Orthorhombic Ti2MoAl from first principles

This crystal was derived from W2MoAl (Ama2) by replacing W by Ti.

Method
The DFT code relaxed the cell in r2SCAN, with the DFT code's soft PAW datasets, plane waves to 500 eV, Gaussian smearing of 0.1 eV. A copy was also relaxed with the hybrid HSE06, PBEsol and the machine-learned potential PET-MAD-S 1.6.

Computing times, on virtual CPUs of a shared AMD EPYC server
Method | k-points | One run
r2SCAN | 8×8×8 | 1.7 min on 1 CPU
PBEsol | 8×8×8 | 72 s on 1 CPU
r2SCAN+SOC | 8×8×8 | 2.2 min on 2 CPUs
HSE06 | 7×7×7 | 1.7 min on 6 CPUs
PET-MAD-S 1.6 | n/a | under 1 s on 1 CPU
One run is the wall time to compute the 8-atom cell from scratch, at fixed geometry with those k-points, plus any analysis of its bands, orbitals and charges, which differs between methods.

HSE06 tends to make a metal's bands too wide and its moments too large, so a GGA is often nearer to measurement. The density of states is a broadened average over interpolated bands, and can be 20% or more from the value at the Fermi level itself.

Structure
The crystal is orthorhombic (Ama2). Its primitive cell in extended XYZ format, in Å:
8
Lattice="5.1187 0 0 0 3.5587 3.5105 0 -3.5587 3.5105" pbc="T T T"
Al 1.28 -1.783 1.764
Al 3.839 1.783 1.764
Mo 1.28 0.909 2.572
Mo 3.839 -0.909 2.572
Ti 0 0 0.094
Ti 2.559 0 0.094
Ti 1.28 -0.93 4.365
Ti 3.839 0.93 4.365

Stability
At 0 K, PBEsol finds no imaginary vibration in a supercell of 144 atoms.

Properties
Property | Method and value
Formation energy (eV/atom) | r2SCAN gives −0.270, HSE06 gives −0.245, PBEsol gives −0.252, PET-MAD-S 1.6 gives −0.273
Volume per atom (Å³) | r2SCAN gives 15.99, HSE06 gives 15.97, PBEsol gives 15.59, PET-MAD-S 1.6 gives 15.91
Bulk modulus (GPa) | PBEsol gives 151, PET-MAD-S 1.6 gives 130
Density of states at E_F (states/eV per atom) | r2SCAN gives 1.28, HSE06 gives 0.68, PBEsol gives 1.42
Shear modulus (GPa) | PBEsol gives 37, PET-MAD-S 1.6 gives 49
Debye temperature from elasticity (K) | PBEsol gives 340, PET-MAD-S 1.6 gives 390
Highest phonon at Γ (cm⁻¹) | PBEsol gives 339, PET-MAD-S 1.6 gives 323

It has no band gap in r2SCAN, and the states at the Fermi level are mainly Ti d and Mo d. It has none in HSE06 either.